Relaxed structures from a DFT study of SiGe (F-43m) with Tl on 3.12% of the Si sites (7.3×10²⁰ cm⁻³); ordered alloy, periodic array of neutral dopants, at the undoped r2SCAN lattice

They can include metastable forms, forms that only their symmetry keeps from distorting, and reference structures, such as a clean host or a free molecule. Many lattices were held, and may come from another functional.

A doped cell (32 Ge, 31 Si and 1 Tl atoms), relaxed in r2SCAN on the undoped crystal's lattice:
64
Lattice="11.0936 0 0 0 11.0936 0 0 0 11.0936" pbc="T T T"
Ge 11.091 0.002 0.002
Ge 8.317 2.777 0.006
Ge 5.551 5.543 0.006
Ge 2.776 8.318 0.002
Si 1.386 1.389 1.389
Si 6.922 1.364 1.364
Si 4.137 4.149 1.364
Si 9.73 4.171 1.364
Si 1.387 6.931 1.389
Si 6.945 6.957 1.364
Si 4.163 9.706 1.389
Si 9.704 9.707 1.389
Ge 5.446 2.672 2.672
Ge 8.421 5.648 2.672
Ge 8.317 0.006 2.777
Ge 11.088 2.777 2.777
Ge 2.779 5.543 2.777
Ge 0.017 8.337 2.776
Ge 5.551 8.314 2.777
Ge 2.757 11.077 2.776
Si 4.137 1.364 4.149
Si 9.73 6.957 4.149
Si 9.73 1.364 4.171
Si 1.387 4.16 4.16
Tl 6.933 4.16 4.16
Si 4.137 6.957 4.171
Si 1.387 9.707 4.16
Si 6.933 9.707 4.16
Ge 5.551 0.006 5.543
Ge 2.779 2.777 5.543
Ge 11.088 5.543 5.543
Ge 2.757 8.337 5.544
Ge 8.317 8.314 5.543
Ge 0.017 11.077 5.544
Ge 8.421 2.672 5.648
Ge 5.446 5.648 5.648
Si 1.387 1.389 6.931
Si 1.386 6.931 6.931
Si 4.163 9.707 6.931
Si 9.704 9.706 6.931
Si 6.945 1.364 6.957
Si 9.73 4.149 6.957
Si 4.137 4.171 6.957
Si 6.922 6.957 6.957
Ge 2.776 0.002 8.318
Ge 0.017 2.776 8.337
Ge 5.551 2.777 8.314
Ge 2.757 5.544 8.337
Ge 8.317 5.543 8.314
Ge 5.549 8.337 8.337
Ge 11.091 8.318 8.318
Ge 8.318 11.077 8.337
Si 4.163 1.389 9.706
Si 9.704 1.389 9.707
Si 1.387 4.16 9.707
Si 6.933 4.16 9.707
Si 4.163 6.931 9.707
Si 9.704 6.931 9.706
Si 1.387 9.707 9.707
Si 6.933 9.707 9.707
Ge 2.757 2.776 11.077
Ge 0.017 5.544 11.077
Ge 8.318 8.337 11.077
Ge 5.549 11.077 11.077
